Relaxed structures: TiIrPdCu

In TiIrPdCu, one Ir atom in 8 was replaced by Co, Ni or Ru. All runs used one cell of 32 atoms, in which the atoms and the lattice relaxed.

TiIrPdCu (F-43m), relaxed in PBEsol:
{"group": "F-43m", "cell": {"a": 6.034}, "sites": [["Cu", "4b", 0, 0, 0.5], ["Ir", "4d", 0.25, 0.25, 0.75], ["Pd", "4c", 0.25, 0.25, 0.25], ["Ti", "4a", 0, 0, 0]]}

Co substituting for Ir in TiIrPdCu (F-43m), 1 in 8, spin-polarized, relaxed in PBEsol:
{"group": "F-43m", "cell": {"a": 12.033}, "sites": [["Co", "4d", 0.25, 0.25, 0.75], ["Cu", "16e", 0.1247, 0.1247, 0.3753], ["Cu", "16e", 0.128, 0.128, 0.872], ["Ir", "4c", 0.25, 0.25, 0.25], ["Ir", "24f", 0, 0, 0.2495], ["Pd", "4a", 0, 0, 0], ["Pd", "4b", 0, 0, 0.5], ["Pd", "24g", 0.0002, 0.25, 0.25], ["Ti", "16e", 0.1248, 0.1248, 0.1248], ["Ti", "16e", 0.127, 0.127, 0.627]]}

Co substituting for Ir in TiIrPdCu (F-43m), 1 in 8, spin-polarized, relaxed in r2SCAN:
{"group": "F-43m", "cell": {"a": 12.11}, "sites": [["Co", "4d", 0.25, 0.25, 0.75], ["Cu", "16e", 0.1248, 0.1248, 0.3752], ["Cu", "16e", 0.1285, 0.1285, 0.8715], ["Ir", "4c", 0.25, 0.25, 0.25], ["Ir", "24f", 0, 0, 0.2486], ["Pd", "4a", 0, 0, 0], ["Pd", "4b", 0, 0, 0.5], ["Pd", "24g", 0, 0.25, 0.75], ["Ti", "16e", 0.1251, 0.1251, 0.6251], ["Ti", "16e", 0.1251, 0.1251, 0.1251]]}

Ni substituting for Ir in TiIrPdCu (F-43m), 1 in 8, relaxed in PBEsol:
{"group": "F-43m", "cell": {"a": 12.04}, "sites": [["Cu", "16e", 0.1246, 0.1246, 0.3754], ["Cu", "16e", 0.1284, 0.1284, 0.8716], ["Ir", "4c", 0.25, 0.25, 0.25], ["Ir", "24f", 0, 0, 0.2492], ["Ni", "4d", 0.25, 0.25, 0.75], ["Pd", "4a", 0, 0, 0], ["Pd", "4b", 0, 0, 0.5], ["Pd", "24g", 0.0003, 0.25, 0.25], ["Ti", "16e", 0.125, 0.125, 0.125], ["Ti", "16e", 0.1259, 0.1259, 0.6259]]}

Ni substituting for Ir in TiIrPdCu (F-43m), 1 in 8, relaxed in r2SCAN:
{"group": "F-43m", "cell": {"a": 12.104}, "sites": [["Cu", "16e", 0.1247, 0.1247, 0.3753], ["Cu", "16e", 0.1284, 0.1284, 0.8716], ["Ir", "4c", 0.25, 0.25, 0.25], ["Ir", "24f", 0, 0, 0.2492], ["Ni", "4d", 0.25, 0.25, 0.75], ["Pd", "4a", 0, 0, 0], ["Pd", "4b", 0, 0, 0.5], ["Pd", "24g", 0, 0.25, 0.75], ["Ti", "16e", 0.125, 0.125, 0.125], ["Ti", "16e", 0.1257, 0.1257, 0.6257]]}

Ru substituting for Ir in TiIrPdCu (F-43m), 1 in 8, relaxed in PBEsol:
{"group": "F-43m", "cell": {"a": 12.062}, "sites": [["Cu", "16e", 0.125, 0.125, 0.375], ["Cu", "16e", 0.1252, 0.1252, 0.8748], ["Ir", "4c", 0.25, 0.25, 0.25], ["Ir", "24f", 0, 0, 0.2495], ["Pd", "4a", 0, 0, 0], ["Pd", "4b", 0, 0, 0.5], ["Pd", "24g", 0.0003, 0.25, 0.75], ["Ru", "4d", 0.25, 0.25, 0.75], ["Ti", "16e", 0.1251, 0.1251, 0.1251], ["Ti", "16e", 0.1257, 0.1257, 0.6257]]}

Ru substituting for Ir in TiIrPdCu (F-43m), 1 in 8, relaxed in r2SCAN:
{"group": "F-43m", "cell": {"a": 12.127}, "sites": [["Cu", "16e", 0.125, 0.125, 0.375], ["Cu", "16e", 0.1252, 0.1252, 0.8748], ["Ir", "4c", 0.25, 0.25, 0.25], ["Ir", "24f", 0, 0, 0.2494], ["Pd", "4a", 0, 0, 0], ["Pd", "4b", 0, 0, 0.5], ["Pd", "24g", 0.0004, 0.25, 0.75], ["Ru", "4d", 0.25, 0.25, 0.75], ["Ti", "16e", 0.1251, 0.1251, 0.1251], ["Ti", "16e", 0.1256, 0.1256, 0.6256]]}
